Relaxed structures from a DFT study of Cr on Ga's site in ZnInGaO4 (R3m)

They can include metastable forms and reference structures, such as a clean host or a free molecule. Learned potentials proposed many of the starting structures, and made any amorphous part.

A periodic cell (CrGa8In9O36Zn9, charge +3), relaxed in r2SCAN:
63
Lattice="-4.966 -8.6013 0 4.966 -8.6013 0 -1.6553 -4.7785 8.5883" pbc="T T T"
Zn -1.653 -14.329 0.008
Zn -4.955 -8.61 0.018
Zn 1.647 -8.612 0.008
Zn -0.02 -5.726 0.013
O -3.304 -9.565 0.549
O 1.65 -6.691 0.534
O 0.049 -15.259 0.589
O -1.607 -12.395 0.582
O -0.004 -9.619 0.584
O 3.305 -9.619 0.589
O -1.709 -6.667 0.61
O -0.048 -3.793 0.609
O 1.651 -12.421 0.681
O -0.003 -17.202 2.49
Ga -0.048 -15.306 2.519
O -1.669 -14.344 2.49
O 1.663 -14.147 2.529
Ga -1.689 -12.46 2.525
O 0.159 -11.565 2.516
O 3.153 -11.571 2.528
O -3.305 -11.481 2.502
Ga -3.302 -9.564 2.508
Ga 0.013 -9.512 2.525
Ga 3.298 -9.51 2.518
O -1.643 -8.602 2.503
O 1.654 -8.587 2.491
Ga -1.596 -6.712 2.543
Ga 1.655 -6.692 2.514
O 0.018 -5.746 2.5
Ga 0.047 -3.866 2.543
Cr 1.657 -12.426 2.561
O -1.66 -18.227 4.426
O 0.053 -15.255 4.426
O -1.597 -12.394 4.444
O 1.649 -12.42 4.379
O -3.302 -9.565 4.448
O 0.001 -9.628 4.443
O -3.312 -15.293 4.47
O -5.015 -12.403 4.456
O -1.7 -6.658 4.456
In 0.008 -17.209 5.464
In -1.656 -14.331 5.514
In -3.307 -11.46 5.523
In -1.663 -8.613 5.522
In 1.65 -8.608 5.513
In 1.652 -14.365 5.618
In 3.334 -11.454 5.618
In 0.002 -5.736 5.557
In -0.035 -11.451 5.653
O -1.626 -16.266 6.55
O -3.301 -13.358 6.592
O 0.007 -13.386 6.611
O -4.955 -10.477 6.601
O -1.689 -10.495 6.636
O 1.663 -10.52 6.611
O -3.335 -7.675 6.599
O -0.016 -7.668 6.59
O -1.683 -4.764 6.62
Zn -1.672 -16.241 8.482
Zn -4.957 -10.522 8.521
Zn -3.299 -7.652 8.52
Zn -3.315 -13.378 8.567
Zn -0.007 -7.649 8.567

A periodic cell (CrGa8In9O36Zn9, charge +1, atomic moments summing to 1.8 μB), relaxed in r2SCAN:
63
Lattice="-4.966 -8.6013 0 4.966 -8.6013 0 -1.6553 -4.7785 8.5883" pbc="T T T"
Zn -1.648 -14.331 0.013
Zn -4.96 -8.608 0.012
Zn 1.652 -8.615 0.012
Zn -0.01 -5.733 0.013
O 0.028 -15.284 0.584
O -1.636 -12.408 0.586
O 1.653 -12.424 0.584
O -3.306 -9.565 0.561
O -0.007 -9.586 0.586
O 3.315 -9.589 0.585
O -1.682 -6.686 0.59
O 1.656 -6.694 0.556
O -0.021 -3.808 0.592
O 0.003 -17.206 2.512
Ga -0.018 -15.296 2.53
O -1.66 -14.341 2.51
O 1.657 -14.231 2.531
Ga -1.667 -12.442 2.538
O -3.31 -11.474 2.519
O 0.09 -11.522 2.525
O 3.22 -11.525 2.535
Ga -3.306 -9.562 2.525
Ga 0.008 -9.54 2.536
Ga 3.305 -9.542 2.53
O -1.652 -8.602 2.518
O 1.656 -8.597 2.511
Ga -1.633 -6.694 2.538
Ga 1.656 -6.692 2.528
O 0.008 -5.74 2.511
Ga 0.013 -3.843 2.541
Cr 1.654 -12.425 2.551
O -1.657 -18.184 4.459
O -3.313 -15.292 4.481
O 0.019 -15.28 4.459
O -4.982 -12.417 4.474
O -1.634 -12.411 4.472
O 1.649 -12.423 4.487
O -3.306 -9.561 4.473
O -0.003 -9.586 4.47
O -1.671 -6.681 4.472
In 0.002 -17.205 5.519
In -1.655 -14.333 5.543
In -3.308 -11.464 5.546
In -1.658 -8.607 5.544
In 1.652 -8.605 5.542
In 1.653 -14.337 5.574
In -0.006 -11.465 5.6
In 3.309 -11.467 5.575
In 0 -5.736 5.563
O -1.647 -16.253 6.589
O -3.307 -13.369 6.613
O -0.005 -13.388 6.628
O -4.967 -10.502 6.602
O -1.667 -10.506 6.634
O 1.659 -10.505 6.63
O -3.32 -7.652 6.602
O -0.008 -7.656 6.613
O -1.66 -4.776 6.627
Zn -1.652 -16.253 8.545
Zn -3.311 -13.382 8.587
Zn -4.961 -10.503 8.551
Zn -3.318 -7.659 8.552
Zn -0.002 -7.652 8.587

A periodic cell (CrGa8In9O36Zn9, charge -1, atomic moments summing to 3.4 μB), relaxed in r2SCAN:
63
Lattice="-4.966 -8.6013 0 4.966 -8.6013 0 -1.6553 -4.7785 8.5883" pbc="T T T"
Zn -0.024 -11.46 0.012
Zn -3.305 -5.729 0.009
Zn -1.66 -2.878 0.009
O -0.004 -15.3 0.538
O -1.677 -12.443 0.54
O 1.635 -12.415 0.502
O -3.309 -9.563 0.55
O 3.312 -9.553 0.539
O 0.002 -9.537 0.541
O -1.638 -6.695 0.532
O 1.661 -6.698 0.55
O 0.008 -3.842 0.532
O 0.007 -17.207 2.504
Ga 0.016 -15.303 2.519
O 1.672 -14.428 2.503
O -1.647 -14.343 2.504
Ga -1.669 -12.425 2.521
Cr 1.634 -12.412 2.509
O -3.313 -11.47 2.504
O -0.108 -11.409 2.503
O 3.399 -11.437 2.502
Ga -3.311 -9.559 2.524
Ga 3.328 -9.566 2.519
Ga -0.007 -9.548 2.521
O -1.656 -8.601 2.505
O 1.664 -8.607 2.505
Ga -1.653 -6.698 2.517
Ga 1.663 -6.696 2.518
O 0.008 -5.74 2.502
Ga 0.006 -3.823 2.516
O -1.651 -18.144 4.484
O -3.307 -15.295 4.47
O -0.011 -15.304 4.484
O -4.952 -12.439 4.482
O -1.675 -12.442 4.482
O 1.646 -12.417 4.504
O -3.311 -9.559 4.48
O 0.004 -9.533 4.483
O -1.635 -6.697 4.483
In 1.655 -14.331 5.53
In -0.002 -11.468 5.527
In 3.307 -11.472 5.532
In 0 -17.203 5.573
In -1.658 -14.339 5.558
In -3.315 -11.473 5.556
In -1.656 -8.599 5.556
In 1.657 -8.601 5.558
In 0.003 -5.735 5.551
O -1.667 -16.241 6.622
O -3.316 -13.385 6.614
O -0.007 -13.378 6.604
O -4.971 -10.52 6.614
O -1.652 -10.516 6.599
O 1.65 -10.509 6.605
O -3.307 -7.637 6.614
O 0.001 -7.639 6.612
O -1.653 -4.78 6.606
Zn -3.313 -13.382 8.578
Zn 0.005 -13.387 8.567
Zn -1.646 -10.524 8.568
Zn 1.66 -10.522 8.569
Zn -0.005 -7.651 8.577
Zn -1.653 -4.784 8.572

A periodic cell (CrGa8In9O36Zn9, atomic moments summing to 2.7 μB), relaxed in r2SCAN:
63
Lattice="-4.966 -8.6013 0 4.966 -8.6013 0 -1.6553 -4.7785 8.5883" pbc="T T T"
Zn -3.301 -11.473 0.002
Zn 0.025 -11.486 0.007
Zn -1.652 -8.614 0.002
Zn 1.65 -8.595 0.001
Zn -0.024 -5.725 0.004
Zn 3.299 -5.74 0.002
O -0.017 -15.301 0.557
O -1.643 -12.425 0.565
O 1.686 -12.447 0.558
O -3.31 -9.562 0.561
O 0.003 -9.572 0.565
O 3.307 -9.545 0.557
O -1.671 -6.701 0.569
O 1.634 -6.681 0.561
O -0.002 -3.81 0.569
O 0.01 -17.21 2.515
Ga -0.023 -15.311 2.533
O 1.616 -14.377 2.524
O -1.666 -14.342 2.512
Ga -1.638 -12.434 2.531
Cr 1.693 -12.448 2.535
O -3.293 -11.471 2.514
O 0.035 -11.488 2.52
O 3.324 -11.415 2.525
Ga -3.304 -9.562 2.53
Ga 0.015 -9.568 2.532
Ga 3.315 -9.529 2.533
O -1.646 -8.617 2.515
O 1.655 -8.59 2.512
Ga -1.664 -6.707 2.532
Ga 1.638 -6.681 2.532
O -0.018 -5.725 2.512
Ga 0.008 -3.809 2.532
O -1.659 -18.144 4.49
O -3.322 -15.287 4.485
O -0.016 -15.297 4.491
O -4.964 -12.418 4.478
O -1.648 -12.425 4.482
O 1.677 -12.438 4.495
O -3.311 -9.559 4.485
O 0.004 -9.565 4.483
O -1.66 -6.697 4.479
In -0.006 -17.201 5.559
In -1.662 -14.338 5.559
In 1.65 -14.341 5.554
In -3.309 -11.471 5.553
In 0.004 -11.472 5.554
In 3.313 -11.461 5.554
In -1.655 -8.605 5.553
In 1.656 -8.597 5.56
In -0.005 -5.731 5.553
O -1.659 -16.244 6.629
O -3.315 -13.377 6.62
O -0.005 -13.377 6.618
O -4.966 -10.513 6.616
O -1.66 -10.511 6.621
O 1.65 -10.512 6.619
O -3.312 -7.646 6.615
O -0.005 -7.645 6.619
O -1.656 -4.779 6.612
Zn -0.015 -19.133 8.583
Zn 1.659 -16.231 8.582
Zn -1.653 -4.785 8.582

A periodic cell (CrGa8In9O36Zn9, charge +2, atomic moments summing to 0.9 μB), relaxed in r2SCAN:
63
Lattice="-4.966 -8.6013 0 4.966 -8.6013 0 -1.6553 -4.7785 8.5883" pbc="T T T"
Zn -1.648 -14.33 0.007
Zn -4.958 -8.61 0.008
Zn 1.651 -8.614 0.006
Zn -0.018 -5.728 0.011
O -3.303 -9.567 0.55
O 1.653 -6.691 0.539
O 0.033 -15.278 0.581
O -1.61 -12.395 0.587
O 1.65 -12.422 0.63
O -0.004 -9.615 0.588
O 3.312 -9.597 0.583
O -1.695 -6.68 0.589
O -0.034 -3.799 0.59
O 0.004 -17.205 2.502
Ga -0.026 -15.299 2.517
O -1.666 -14.344 2.494
O 1.662 -14.181 2.524
Ga -1.699 -12.458 2.527
O 3.179 -11.555 2.526
O -3.317 -11.479 2.502
O 0.132 -11.548 2.53
Ga -3.304 -9.563 2.512
Ga 0.006 -9.504 2.526
Ga 3.304 -9.531 2.517
O -1.651 -8.593 2.503
O 1.656 -8.59 2.495
Ga -1.626 -6.688 2.533
Ga 1.653 -6.69 2.515
O 0.01 -5.741 2.493
Ga 0.013 -3.852 2.535
Cr 1.624 -12.406 2.553
O -1.657 -18.205 4.436
O 0.035 -15.27 4.436
O -1.606 -12.397 4.447
O 1.659 -12.428 4.432
O 0 -9.618 4.446
O -3.314 -15.291 4.468
O -4.993 -12.412 4.46
O -3.297 -9.568 4.456
O -1.679 -6.675 4.459
In 0.01 -17.21 5.481
In -1.654 -14.332 5.516
In -3.308 -11.463 5.534
In -1.66 -8.609 5.531
In 1.653 -8.607 5.516
In 1.655 -14.353 5.584
In -0.015 -11.462 5.635
In 3.324 -11.462 5.587
In 0.002 -5.737 5.554
O -1.635 -16.26 6.556
O -3.298 -13.367 6.596
O 0 -13.391 6.616
O -4.96 -10.489 6.599
O -1.674 -10.503 6.631
O 1.663 -10.509 6.617
O -3.328 -7.664 6.598
O -0.006 -7.667 6.595
O -1.67 -4.771 6.615
Zn -1.658 -16.247 8.488
Zn -4.963 -10.511 8.538
Zn -3.312 -7.652 8.535
Zn -3.313 -13.381 8.571
Zn -0.005 -7.651 8.57

A periodic cell (CrGa24In25O100Zn25, charge +3), relaxed in r2SCAN:
175
Lattice="-8.2766 -4.7785 8.5883 0 9.557 8.5883 -8.2766 4.7785 -8.5883" pbc="T T T"
Ga -9.928 3.824 -6.07
Ga -6.623 3.824 -6.07
O -8.275 4.778 -6.064
Ga -8.275 6.686 -6.07
O -9.939 3.819 -4.114
O -6.615 3.819 -4.113
O -8.277 6.699 -4.114
In -9.937 1.91 -3.055
In -6.617 1.91 -3.054
In -11.59 4.774 -3.055
In -8.277 4.779 -3.095
In -4.963 4.775 -3.054
In -9.93 7.65 -3.054
In -6.623 7.651 -3.054
In -13.247 1.908 -3.035
In -3.305 1.908 -3.034
In -8.276 10.519 -3.035
O -11.578 2.872 -1.963
O -8.277 2.879 -1.986
O -4.976 2.873 -1.962
O -9.922 5.728 -1.987
O -6.632 5.729 -1.986
O -8.276 8.591 -1.962
Zn -8.276 2.851 -0.067
Zn -9.947 5.743 -0.069
Zn -6.607 5.741 -0.067
Zn -11.591 2.866 -0.005
Zn -4.961 2.865 -0.004
Zn -8.277 8.605 -0.005
O -13.234 1.917 0.554
O -9.885 1.949 0.61
O -6.667 1.948 0.611
O -3.318 1.916 0.555
O -11.534 4.801 0.608
O -5.018 4.801 0.61
O -9.923 7.587 0.609
O -6.63 7.587 0.61
O -8.277 10.503 0.554
O -8.276 4.78 0.678
Ga -11.595 -0.96 2.523
Ga -8.276 -0.959 2.525
Ga -4.956 -0.961 2.524
O -13.246 -0.004 2.513
O -9.936 0.001 2.507
O -6.615 0 2.508
O -3.305 -0.005 2.514
Ga -13.274 1.893 2.523
Ga -10.001 1.882 2.543
Ga -6.549 1.882 2.545
Ga -3.276 1.892 2.524
O -4.934 2.85 2.512
O -14.902 2.866 2.511
O -11.615 2.851 2.513
O -1.648 2.866 2.514
O -8.273 3.062 2.531
Ga -11.644 4.734 2.544
Ga -4.904 4.732 2.545
Ga -14.905 4.773 2.524
Ga -1.645 4.773 2.524
O -9.767 5.636 2.528
O -6.786 5.634 2.53
O -13.242 5.729 2.507
O -3.307 5.729 2.508
Ga -13.244 7.647 2.525
Ga -3.307 7.647 2.525
Ga -9.921 7.718 2.544
Ga -6.63 7.719 2.543
O -11.582 8.604 2.506
O -8.276 8.633 2.513
O -4.968 8.604 2.507
Ga -11.586 10.522 2.523
Ga -8.276 10.549 2.523
Ga -4.966 10.522 2.523
O -9.932 11.473 2.512
O -6.619 11.473 2.513
Cr -8.275 4.777 2.572
O -8.277 4.781 4.385
O -11.586 -0.955 4.476
O -4.969 -0.956 4.477
O -8.277 -0.948 4.468
O -13.238 1.915 4.48
O -9.881 1.948 4.451
O -6.672 1.948 4.453
O -3.317 1.915 4.481
O -14.897 4.78 4.476
O -11.532 4.805 4.454
O -5.021 4.804 4.453
O -1.657 4.781 4.477
O -13.237 7.642 4.468
O -9.927 7.584 4.453
O -6.627 7.584 4.451
O -3.316 7.642 4.468
O -11.588 10.511 4.475
O -8.277 10.506 4.48
O -4.965 10.511 4.476
In -8.278 -2.871 5.543
In -9.93 -0.019 5.548
In -6.624 -0.018 5.548
In -11.591 2.867 5.545
In -4.965 2.867 5.547
In -13.259 5.745 5.548
In -3.296 5.746 5.549
In -14.902 8.604 5.543
In -11.605 8.61 5.548
In -8.278 8.604 5.545
In -4.949 8.609 5.548
In -1.653 8.604 5.543
In -8.276 2.84 5.635
In -9.957 5.749 5.637
In -6.597 5.747 5.634
O -9.932 -1.914 6.606
O -6.622 -1.915 6.606
O -8.277 0.937 6.617
O -11.575 0.963 6.603
O -4.978 0.962 6.603
O -13.232 3.83 6.604
O -9.921 3.828 6.605
O -6.632 3.829 6.606
O -3.322 3.829 6.604
O -14.901 6.693 6.606
O -11.606 6.701 6.618
O -8.276 6.678 6.605
O -4.95 6.7 6.617
O -1.653 6.693 6.606
O -9.932 9.544 6.604
O -6.622 9.543 6.603
O -13.247 9.558 6.606
O -3.308 9.558 6.606
Zn -9.927 -1.92 8.572
Zn -6.625 -1.919 8.571
Zn -8.276 0.934 8.598
Zn -11.584 0.956 8.576
Zn -4.968 0.956 8.577
Zn -13.241 3.825 8.577
Zn -9.935 3.82 8.607
Zn -6.617 3.821 8.607
Zn -3.311 3.824 8.578
Zn -14.903 6.697 8.572
Zn -11.606 6.701 8.598
Zn -8.275 6.694 8.606
Zn -4.946 6.701 8.598
Zn -1.65 6.697 8.572
Zn -13.251 9.558 8.572
Zn -9.933 9.555 8.577
Zn -6.62 9.555 8.577
Zn -3.302 9.557 8.572
O -8.276 -2.87 9.142
O -9.948 -0.007 9.142
O -6.605 -0.007 9.141
O -11.6 2.859 9.14
O -8.276 2.857 9.128
O -4.953 2.859 9.14
O -13.257 5.723 9.142
O -9.939 5.739 9.127
O -6.613 5.739 9.128
O -3.297 5.723 9.141
O -14.9 8.603 9.142
O -11.585 8.62 9.142
O -8.276 8.617 9.14
O -4.968 8.619 9.142
O -1.653 8.603 9.142
O -8.275 0.951 11.079
Ga -8.276 2.865 11.111
O -9.933 3.821 11.073
O -6.618 3.821 11.075
Ga -9.932 5.735 11.11
Ga -6.619 5.735 11.111
O -11.59 6.692 11.078
O -8.275 6.692 11.074
O -4.961 6.691 11.08
O -8.278 2.867 13.055
O -9.934 5.735 13.054
O -6.621 5.735 13.055
O -8.277 4.779 15.188
Zn -8.276 4.778 17.155

A periodic cell (CrGa24In25O100Zn25, charge +1, atomic moments summing to 1.8 μB), relaxed in r2SCAN:
175
Lattice="-8.2766 -4.7785 8.5883 0 9.557 8.5883 -8.2766 4.7785 -8.5883" pbc="T T T"
Ga -9.932 3.823 -6.069
Ga -6.621 3.823 -6.069
O -8.276 4.779 -6.077
Ga -8.276 6.691 -6.069
O -9.937 3.822 -4.118
O -6.618 3.822 -4.118
O -8.278 6.696 -4.118
In -8.277 4.78 -3.069
In -13.244 1.912 -3.037
In -9.936 1.911 -3.049
In -6.619 1.911 -3.049
In -3.311 1.912 -3.037
In -11.591 4.778 -3.049
In -4.964 4.778 -3.049
In -9.933 7.651 -3.049
In -6.622 7.651 -3.049
In -8.278 10.515 -3.036
O -11.582 2.872 -1.971
O -8.278 2.872 -1.992
O -4.973 2.872 -1.971
O -9.93 5.734 -1.991
O -6.625 5.734 -1.992
O -8.277 8.595 -1.972
Zn -11.582 2.872 -0.006
Zn -8.276 2.874 -0.045
Zn -4.97 2.871 -0.006
Zn -9.928 5.733 -0.045
Zn -6.626 5.732 -0.045
Zn -8.277 8.596 -0.006
O -13.237 1.916 0.553
O -9.909 1.924 0.578
O -6.645 1.923 0.577
O -3.317 1.916 0.553
O -11.566 4.795 0.577
O -8.276 4.78 0.571
O -4.988 4.795 0.577
O -9.935 7.621 0.577
O -6.62 7.621 0.578
O -8.277 10.506 0.553
Ga -11.588 -0.957 2.523
Ga -8.276 -0.958 2.525
Ga -4.965 -0.957 2.523
O -13.242 0.001 2.506
O -9.93 0.004 2.506
O -6.622 0.004 2.507
O -3.311 0 2.507
Ga -13.251 1.907 2.522
Ga -9.952 1.906 2.529
Ga -6.6 1.905 2.528
Ga -3.302 1.907 2.522
O -14.897 2.868 2.506
O -11.592 2.865 2.503
O -4.96 2.864 2.501
O -1.655 2.868 2.507
O -8.275 2.976 2.516
Ga -14.9 4.779 2.523
Ga -11.602 4.765 2.529
Cr -8.276 4.779 2.538
Ga -4.95 4.764 2.528
Ga -1.653 4.779 2.523
O -13.238 5.733 2.506
O -9.838 5.68 2.513
O -6.714 5.679 2.517
O -3.314 5.733 2.506
Ga -13.245 7.648 2.525
Ga -3.308 7.647 2.525
Ga -9.927 7.666 2.529
Ga -6.626 7.667 2.529
O -11.584 8.598 2.506
O -8.277 8.607 2.503
O -4.968 8.599 2.506
Ga -11.588 10.515 2.523
Ga -8.277 10.523 2.522
Ga -4.965 10.515 2.523
O -9.932 11.468 2.506
O -6.621 11.468 2.506
O -11.586 -0.954 4.474
O -8.277 -0.953 4.474
O -4.968 -0.954 4.475
O -13.238 1.916 4.473
O -9.913 1.924 4.459
O -6.641 1.924 4.459
O -3.318 1.916 4.473
O -14.897 4.781 4.475
O -11.569 4.791 4.46
O -8.278 4.779 4.471
O -4.985 4.79 4.459
O -1.657 4.781 4.475
O -13.242 7.646 4.474
O -9.933 7.624 4.459
O -6.622 7.625 4.459
O -3.313 7.646 4.474
O -11.589 10.512 4.475
O -8.278 10.507 4.473
O -4.966 10.512 4.474
In -8.277 -2.869 5.546
In -9.931 -0.002 5.547
In -6.624 -0.003 5.547
In -11.587 2.869 5.545
In -4.967 2.868 5.547
In -13.246 5.739 5.547
In -3.309 5.739 5.548
In -14.901 8.604 5.546
In -11.592 8.603 5.547
In -8.277 8.601 5.545
In -4.963 8.603 5.547
In -1.653 8.604 5.546
In -8.278 2.865 5.573
In -9.936 5.737 5.576
In -6.619 5.738 5.573
O -9.932 -1.911 6.607
O -6.623 -1.91 6.607
O -11.585 0.96 6.604
O -8.277 0.956 6.608
O -4.97 0.959 6.605
O -13.24 3.826 6.604
O -9.935 3.823 6.609
O -6.621 3.823 6.608
O -3.315 3.826 6.605
O -14.899 6.692 6.607
O -11.59 6.692 6.609
O -8.278 6.693 6.609
O -4.966 6.692 6.608
O -1.656 6.692 6.607
O -13.244 9.558 6.607
O -9.933 9.554 6.604
O -6.623 9.554 6.604
O -3.311 9.558 6.607
Zn -9.931 -1.912 8.575
Zn -6.622 -1.912 8.575
Zn -11.587 0.958 8.575
Zn -8.277 0.953 8.581
Zn -4.966 0.958 8.576
Zn -13.242 3.823 8.575
Zn -9.934 3.822 8.585
Zn -6.62 3.823 8.584
Zn -3.312 3.823 8.576
Zn -14.9 6.692 8.575
Zn -11.592 6.693 8.582
Zn -8.276 6.693 8.585
Zn -4.963 6.693 8.58
Zn -1.655 6.692 8.575
Zn -13.245 9.559 8.575
Zn -9.931 9.558 8.575
Zn -6.623 9.557 8.575
Zn -3.309 9.558 8.575
O -8.277 -2.866 9.141
O -9.938 0.001 9.142
O -6.616 0.001 9.142
O -11.592 2.866 9.143
O -8.277 2.866 9.139
O -4.963 2.866 9.143
O -13.247 5.73 9.142
O -9.934 5.736 9.138
O -6.62 5.736 9.139
O -3.309 5.73 9.142
O -14.899 8.602 9.141
O -11.585 8.608 9.142
O -8.277 8.607 9.143
O -4.969 8.607 9.142
O -1.656 8.602 9.141
O -8.276 0.954 11.091
Ga -8.276 2.867 11.112
O -9.932 3.823 11.089
O -6.62 3.823 11.09
Ga -9.932 5.735 11.112
Ga -6.62 5.735 11.112
O -11.588 6.691 11.089
O -8.276 6.691 11.089
O -4.964 6.691 11.091
O -8.277 2.865 13.061
O -9.935 5.737 13.061
O -6.62 5.737 13.062
O -8.277 4.78 15.195
Zn -8.277 4.779 17.162

A periodic cell (CrGa24In25O100Zn25, atomic moments summing to 2.7 μB), relaxed in r2SCAN:
175
Lattice="-8.2766 -4.7785 8.5883 0 9.557 8.5883 -8.2766 4.7785 -8.5883" pbc="T T T"
Ga -9.934 3.825 -6.062
Ga -6.623 3.823 -6.063
O -8.278 4.779 -6.083
Ga -8.28 6.69 -6.062
O -9.938 3.827 -4.112
O -6.627 3.826 -4.112
O -8.283 6.693 -4.112
In -13.246 1.911 -3.045
In -9.937 1.913 -3.044
In -6.627 1.915 -3.041
In -3.316 1.915 -3.039
In -11.593 4.78 -3.042
In -8.281 4.781 -3.043
In -4.972 4.782 -3.041
In -6.625 7.65 -3.045
In -9.936 7.65 -3.043
In -8.278 10.517 -3.045
O -11.594 2.868 -1.982
O -8.284 2.869 -1.981
O -4.974 2.872 -1.972
O -9.936 5.737 -1.981
O -6.626 5.741 -1.982
O -8.281 8.608 -1.982
Zn -3.314 0.005 -0.01
Zn -11.595 2.867 -0.014
Zn -8.293 2.851 -0.014
Zn -4.979 2.875 -0.003
Zn -1.661 2.869 -0.01
Zn -9.912 5.723 -0.01
Zn -6.616 5.755 -0.014
Zn -8.28 8.608 -0.014
O -9.949 1.9 0.547
O -8.25 4.763 0.546
O -6.62 7.666 0.547
O -13.251 1.911 0.554
O -6.632 1.909 0.562
O -3.32 1.917 0.557
O -11.578 4.781 0.553
O -4.969 4.79 0.562
O -9.929 7.637 0.553
O -8.28 10.52 0.553
Ga -11.593 -0.96 2.526
Ga -8.278 -0.958 2.527
Ga -4.967 -0.958 2.527
O -13.245 0.001 2.505
O -9.939 -0.016 2.505
O -6.622 -0.005 2.507
O -3.314 0.002 2.506
Ga -13.246 1.913 2.526
Ga -9.952 1.888 2.525
Ga -6.632 1.904 2.528
Ga -3.316 1.914 2.527
O -8.318 2.83 2.51
O -14.901 2.867 2.506
O -11.592 2.865 2.502
O -4.977 2.873 2.505
O -1.659 2.868 2.506
Ga -14.897 4.779 2.526
Ga -11.582 4.775 2.523
Cr -8.246 4.762 2.518
Ga -4.963 4.791 2.528
Ga -1.654 4.779 2.527
O -13.238 5.733 2.504
O -9.908 5.718 2.503
O -3.306 5.737 2.507
O -6.608 5.789 2.511
Ga -13.243 7.646 2.525
Ga -9.926 7.64 2.522
Ga -3.309 7.648 2.527
Ga -6.611 7.675 2.525
O -11.583 8.597 2.503
O -8.278 8.605 2.502
O -4.956 8.615 2.504
Ga -11.587 10.51 2.525
Ga -8.28 10.514 2.526
Ga -4.965 10.52 2.526
O -9.934 11.47 2.505
O -6.624 11.469 2.505
O -11.597 -0.955 4.479
O -8.282 -0.955 4.478
O -4.969 -0.956 4.477
O -13.247 1.914 4.477
O -9.946 1.904 4.48
O -6.625 1.911 4.473
O -3.319 1.916 4.477
O -14.897 4.782 4.475
O -11.581 4.779 4.472
O -8.256 4.767 4.473
O -4.967 4.782 4.474
O -1.656 4.782 4.477
O -13.244 7.647 4.474
O -9.929 7.64 4.471
O -6.622 7.662 4.48
O -3.314 7.65 4.478
O -11.59 10.511 4.475
O -8.281 10.516 4.477
O -4.971 10.521 4.479
In -8.281 -2.866 5.544
In -9.939 0 5.548
In -6.625 -0.002 5.546
In -11.588 2.864 5.548
In -8.283 2.864 5.546
In -4.971 2.87 5.55
In -13.242 5.737 5.542
In -9.924 5.729 5.54
In -6.622 5.742 5.545
In -3.31 5.739 5.546
In -14.9 8.603 5.544
In -11.589 8.599 5.542
In -8.275 8.604 5.548
In -4.969 8.608 5.548
In -1.658 8.606 5.544
O -9.937 -1.911 6.61
O -6.626 -1.912 6.608
O -11.595 0.953 6.614
O -8.279 0.954 6.609
O -4.971 0.956 6.608
O -13.242 3.828 6.603
O -9.934 3.825 6.607
O -6.621 3.824 6.607
O -3.313 3.828 6.608
O -14.899 6.693 6.605
O -11.585 6.689 6.603
O -8.279 6.691 6.607
O -4.965 6.694 6.608
O -1.656 6.695 6.608
O -13.245 9.557 6.605
O -9.936 9.555 6.603
O -6.623 9.566 6.614
O -3.313 9.562 6.61
Zn -6.627 -1.91 8.576
Zn -11.585 0.959 8.58
Zn -8.275 0.958 8.577
Zn -4.962 0.957 8.577
Zn -13.237 3.832 8.572
Zn -9.93 3.826 8.575
Zn -6.622 3.824 8.575
Zn -3.309 3.819 8.577
Zn -14.9 6.693 8.573
Zn -11.587 6.69 8.572
Zn -8.278 6.688 8.575
Zn -4.967 6.688 8.577
Zn -1.659 6.694 8.576
Zn -9.937 9.548 8.573
Zn -13.246 9.558 8.573
Zn -6.623 9.555 8.58
O -8.282 -2.865 9.143
O -9.931 0.002 9.144
O -6.619 0.002 9.143
O -11.586 2.872 9.143
O -8.277 2.869 9.144
O -4.967 2.868 9.143
O -13.245 5.743 9.142
O -9.934 5.736 9.144
O -6.623 5.735 9.144
O -3.311 5.732 9.143
O -14.902 8.604 9.142
O -11.595 8.599 9.142
O -8.28 8.599 9.143
O -4.967 8.6 9.144
O -1.659 8.605 9.143
O -8.275 0.956 11.093
Ga -8.277 2.868 11.115
O -9.931 3.823 11.094
O -6.621 3.823 11.093
Ga -9.932 5.734 11.115
Ga -6.622 5.734 11.115
O -11.587 6.689 11.093
O -8.277 6.689 11.094
O -4.965 6.688 11.093
O -8.279 2.87 13.065
O -9.937 5.737 13.066
O -6.625 5.735 13.065
O -8.28 4.781 15.195
Zn -8.28 4.781 17.164
